Relaxed structures: YHBr2

One point defect at a time was put into YHBr2: H vacancy; H interstitial. The perfect cell has 28 atoms. Its lattice was held, and the atoms relaxed.

YHBr2 (R3m), relaxed in r2SCAN+D3(BJ) (our DFT code):
{"group": "R3m", "cell": {"a": 3.816, "c": 21.085}, "sites": [["Br", "3a", 0, 0, 0.5761], ["Br", "3a", 0, 0, 0.7572], ["H", "3a", 0, 0, 0.3333], ["Y", "3a", 0, 0, 0]]}

YHBr2 (R3m), relaxed in rVV10 (our DFT code):
{"group": "R3m", "cell": {"a": 3.848, "c": 20.968}, "sites": [["Br", "3a", 0, 0, 0.5742], ["Br", "3a", 0, 0, 0.7591], ["H", "3a", 0, 0, 0.3333], ["Y", "3a", 0, 0, 0]]}

YHBr2 (R3m), relaxed in SCAN+rVV10 (VASP):
{"group": "R3m", "cell": {"a": 3.815, "c": 21.043}, "sites": [["Br", "3a", 0, 0, 0.5759], ["Br", "3a", 0, 0, 0.7574], ["H", "3a", 0, 0, 0.3333], ["Y", "3a", 0, 0, 0]]}

A neutral H vacancy in YHBr2 (R3m), 28-atom cell, spin-polarized, relaxed in r2SCAN+D3(BJ) (our DFT code):
{"group": "R3", "cell": {"a": 10.096, "c": 21.085}, "sites": [["Br", "3a", 0, 0, 0.3856], ["Br", "3a", 0, 0, 0.5668], ["Br", "9b", 0.0498, 0.8115, 0.0518], ["Br", "9b", 0.0499, 0.8115, 0.234], ["Br", "9b", 0.1463, 0.4331, 0.3869], ["Br", "9b", 0.1465, 0.433, 0.5654], ["H", "9b", 0.0463, 0.81, 0.4762], ["H", "9b", 0.1436, 0.4297, 0.8096], ["Y", "3a", 0, 0, 0.1429], ["Y", "9b", 0.0484, 0.8055, 0.8095], ["Y", "9b", 0.1419, 0.4287, 0.1428]]}

A neutral H vacancy in YHBr2 (R3m), 28-atom cell, spin-polarized, relaxed in rVV10 (our DFT code):
{"group": "R3", "cell": {"a": 10.181, "c": 20.968}, "sites": [["Br", "3a", 0, 0, 0.0026], ["Br", "3a", 0, 0, 0.1878], ["Br", "9b", 0.0463, 0.2327, 0.8528], ["Br", "9b", 0.0467, 0.2329, 0.671], ["Br", "9b", 0.1453, 0.717, 0.1884], ["Br", "9b", 0.1453, 0.7172, 0.002], ["H", "9b", 0.0471, 0.2366, 0.4285], ["H", "9b", 0.1434, 0.7126, 0.7619], ["Y", "3a", 0, 0, 0.4285], ["Y", "9b", 0.0463, 0.238, 0.0953], ["Y", "9b", 0.1379, 0.7152, 0.4286]]}

A neutral H vacancy in YHBr2 (R3m), 28-atom cell, spin-polarized, relaxed in SCAN+rVV10 (VASP):
{"group": "R3", "cell": {"a": 10.093, "c": 21.043}, "sites": [["Br", "3a", 0, 0, 0.814], ["Br", "3a", 0, 0, 0.9956], ["Br", "9b", 0.0497, 0.8114, 0.4803], ["Br", "9b", 0.0497, 0.8111, 0.6627], ["Br", "9b", 0.146, 0.4327, 0.8152], ["Br", "9b", 0.1465, 0.4331, 0.9942], ["H", "9b", 0.0465, 0.8101, 0.9048], ["H", "9b", 0.1435, 0.4297, 0.2382], ["Y", "3a", 0, 0, 0.5716], ["Y", "9b", 0.0483, 0.8058, 0.238], ["Y", "9b", 0.142, 0.4285, 0.5715]]}

A neutral H interstitial in YHBr2 (R3m), 28-atom cell, spin-polarized, relaxed in r2SCAN+D3(BJ) (our DFT code):
{"group": "R3", "cell": {"a": 10.096, "c": 21.085}, "sites": [["Br", "3a", 0, 0, 0.1434], ["Br", "3a", 0, 0, 0.9619], ["Br", "9b", 0.0536, 0.8157, 0.6256], ["Br", "9b", 0.0537, 0.8157, 0.8127], ["Br", "9b", 0.147, 0.4341, 0.9636], ["Br", "9b", 0.1472, 0.4339, 0.1412], ["H", "3a", 0, 0, 0.3675], ["H", "3a", 0, 0, 0.404], ["H", "9b", 0.0415, 0.8094, 0.0525], ["H", "9b", 0.1464, 0.4327, 0.3859], ["Y", "3a", 0, 0, 0.7193], ["Y", "9b", 0.0502, 0.7899, 0.3858], ["Y", "9b", 0.1402, 0.4278, 0.7191]]}

A neutral H interstitial in YHBr2 (R3m), 28-atom cell, spin-polarized, relaxed in rVV10 (our DFT code):
{"group": "R3", "cell": {"a": 10.181, "c": 20.968}, "sites": [["Br", "3a", 0, 0, 0.714], ["Br", "3a", 0, 0, 0.8994], ["Br", "9b", 0.0464, 0.2326, 0.5643], ["Br", "9b", 0.0469, 0.233, 0.3829], ["Br", "9b", 0.1491, 0.7206, 0.7113], ["Br", "9b", 0.1491, 0.7204, 0.9024], ["H", "3a", 0, 0, 0.4549], ["H", "3a", 0, 0, 0.492], ["H", "9b", 0.0467, 0.2339, 0.1401], ["H", "9b", 0.1427, 0.7081, 0.4736], ["Y", "3a", 0, 0, 0.14], ["Y", "9b", 0.0455, 0.2386, 0.8069], ["Y", "9b", 0.1232, 0.7172, 0.1403]]}

A neutral H interstitial in YHBr2 (R3m), 28-atom cell, spin-polarized, relaxed in SCAN+rVV10 (VASP):
{"group": "R3", "cell": {"a": 10.093, "c": 21.043}, "sites": [["Br", "3a", 0, 0, 0.1023], ["Br", "3a", 0, 0, 0.2842], ["Br", "9b", 0.0536, 0.8156, 0.7659], ["Br", "9b", 0.0537, 0.816, 0.9537], ["Br", "9b", 0.1472, 0.4338, 0.282], ["Br", "9b", 0.1472, 0.4343, 0.1042], ["H", "3a", 0, 0, 0.5083], ["H", "3a", 0, 0, 0.5451], ["H", "9b", 0.0416, 0.8095, 0.1932], ["H", "9b", 0.1463, 0.4327, 0.5265], ["Y", "3a", 0, 0, 0.8597], ["Y", "9b", 0.0502, 0.7897, 0.5265], ["Y", "9b", 0.1402, 0.4277, 0.8597]]}
